Relaxed structures: InCuO

In InCuO, every Cu atom was replaced by Ag or Hg. Each began in the structure of InCuO, and the atoms and the lattice relaxed within its symmetry.

InCuO (Cmme), unstable to distortion according to a learned potential, relaxed in PBEsol (VASP):
{"group": "Cmme", "cell": {"a": 5.946, "b": 8.509, "c": 4.038}, "sites": [["Cu", "4e", 0.25, 0.25, 0], ["In", "4d", 0, 0, 0.5], ["O", "4g", 0, 0.25, 0.7403]]}

InHgO (Cmme), unstable to distortion according to a learned potential, relaxed in PBEsol (VASP):
{"group": "Cmme", "cell": {"a": 6.854, "b": 10.286, "c": 3.365}, "sites": [["Hg", "4e", 0.25, 0.25, 0], ["In", "4d", 0, 0, 0.5], ["O", "4g", 0, 0.25, 0.6167]]}
